La6Al3Ga2Ge (C2)

This crystal was derived from La2AlSi (Amm2) by replacing Si by Ga, then replacing 33.3% of the Ga by Ge in an ordered pattern.

How was it computed?
Structure relaxed by r2SCAN in our DFT code. Relaxed separately: the hybrid HSE06 (our DFT code), PBEsol (our DFT code) and the machine-learned potential PET-MAD-S 1.6.

Computing times, on virtual CPUs of a shared Intel Xeon server
Method | k-points | One run
r2SCAN (our DFT code) | 5×4×4 | 4.3 min on 1 CPU
PBEsol (our DFT code) | 5×4×4 | 2.9 min on 1 CPU
SCAN (VASP) | 5×4×4 | not given
HSE03 (our DFT code) | 5×4×4 | 4 min on 4 CPUs
HSE06 (our DFT code) | 5×4×4 | 2.9 min on 6 CPUs
PET-MAD-S 1.6 | n/a | under 1 s on 1 CPU
One run is the wall time to compute the 12-atom cell from scratch, at fixed geometry with those k-points, plus any analysis of its bands, orbitals and charges, which differs between methods.

HSE06 tends to make a metal's bands too wide and its moments too large, so a GGA is often nearer to measurement. The density of states is a broadened average over interpolated bands, and can be 20% or more from the value at the Fermi level itself.

What does the calculation predict?
Property | Method and value
Formation energy (eV/atom) | r2SCAN gives −0.622, HSE06 gives −0.650, PBEsol gives −0.525, PET-MAD-S 1.6 gives −0.613
Volume per atom (Å³) | r2SCAN gives 28.57, HSE06 gives 28.73, PBEsol gives 27.11, PET-MAD-S 1.6 gives 28.11
Density of states within 0.4 eV of E_F (states/eV per atom) | r2SCAN gives 0.88, HSE06 gives 0.71, PBEsol gives 1.03

It has no band gap in r2SCAN, and the states at the Fermi level are mainly La d. It has none in HSE03 or HSE06 either.

What is known of its stability?
At 0 K, r2SCAN finds no imaginary vibration at the zone centre, though PBEsol finds it unstable against strain.

Where are the atoms?
The crystal is monoclinic (C2). Its primitive cell in extended XYZ format, in Å:
12
Lattice="-4.2344 -4.6195 0 4.2338 -2.3092 5.8442 -4.2338 2.3092 5.8442" pbc="T T T"
Al -4.239 -4.617 3.446
Al 0 -2.31 9.28
Al -4.23 -2.313 9.29
Ge -2.117 -4.619 4.982
Ga -2.115 0.003 4.992
Ga -2.119 -2.313 10.836
La -0.008 0.003 11.66
La 0 -2.31 5.822
La -4.226 -2.313 5.816
La -2.117 -4.619 8.364
La -2.126 0.006 8.359
La -2.108 -2.316 2.515